Computed properties of YPO2F2 (P-4m2)

YPO2F2 was built from YBiO2F2 (P-4m2) by replacing Bi by P.

How was it computed?
The geometry is from r2SCAN (VASP, 520 eV cutoff) under symmetry constraints. Values from PBEsol (VASP), the machine-learned potential SevenNet-0 and LDA (GPAW) follow a separate relaxation.

Computing times, on virtual CPUs of a shared Intel Xeon server
Method | k-points | One run
r2SCAN (VASP) | 9×9×7 | not given
PBEsol (VASP) | 9×9×7 | not given
LDA (GPAW) | 9×9×7 | 2.5 min on 2 CPUs
HSE06 (VASP) | 8×8×6 | not given
SevenNet-0 | n/a | under 1 s on 1 CPU
One run is the wall time to compute the 6-atom cell from scratch, at fixed geometry with those k-points, plus any analysis of its bands, orbitals and charges, which differs between methods. HSE06 (VASP) takes its exact exchange from every second k-point along each axis.

A machine-learned potential finds that this structure, once disturbed, distorts and gains at least 605 meV per atom. The formation energy's elemental references include orthorhombic P. Optical values are for the mean permittivity over polarisations, from direct transitions, broadened by 0.1 eV or more, and lack excitons, local fields and phonons. They have a k-mesh of their own (24×24×18), which can leave them a few per cent off. Free electrons have Gaussian fillings of 0.2 eV here, and an assumed damping of 0.1 eV. In tests on known metals, the reflectance of orange or red light was typically 5 points off, but up to 30 in coloured ones such as copper and gold. In tests on known crystals, the index and extinction at 193 nm were typically 0.1 off, and at times 0.6. The density of states is a broadened average over interpolated bands, and can be 20% or more from the value at the Fermi level itself.

What does the calculation predict?
Property | Method and value
Formation energy (eV/atom) | r2SCAN gives −2.503, PBEsol gives −2.411, SevenNet-0 gives −2.298
Volume per atom (Å³) | r2SCAN gives 12.49, PBEsol gives 12.20, SevenNet-0 gives 12.62, LDA gives 11.62
Reflectance at 589 nm (%) | r2SCAN gives 33.7, PBEsol gives 36.1
Refractive index at 589 nm | r2SCAN gives 3.55, PBEsol gives 3.81
Extinction coefficient at 193 nm | r2SCAN gives 0.50, PBEsol gives 0.96
Density of states at E_F (states/eV per atom) | r2SCAN gives 0.14, PBEsol gives 0.14, LDA gives 0.12
Highest phonon at Γ (cm⁻¹) | PBEsol gives 532, SevenNet-0 gives 526

It has no band gap in r2SCAN, and the states at the Fermi level are mainly P p and O p. It has none in HSE06 either.

What is known of its stability?
At 0 K, PBEsol finds it unstable, with imaginary vibration at the zone centre (down to 550i cm⁻¹).

Where are the atoms?
The crystal is tetragonal (P-4m2). Its primitive cell in fractional coordinates:
a, b, c = 3.727, 3.727, 5.395 Å; α, β, γ = 90°, 90°, 90°
O 0 0.5 0.3368
O 0.5 0 0.6632
F 0 0.5 0.8215
F 0.5 0 0.1785
Y 0 0 0
P 0.5 0.5 0.5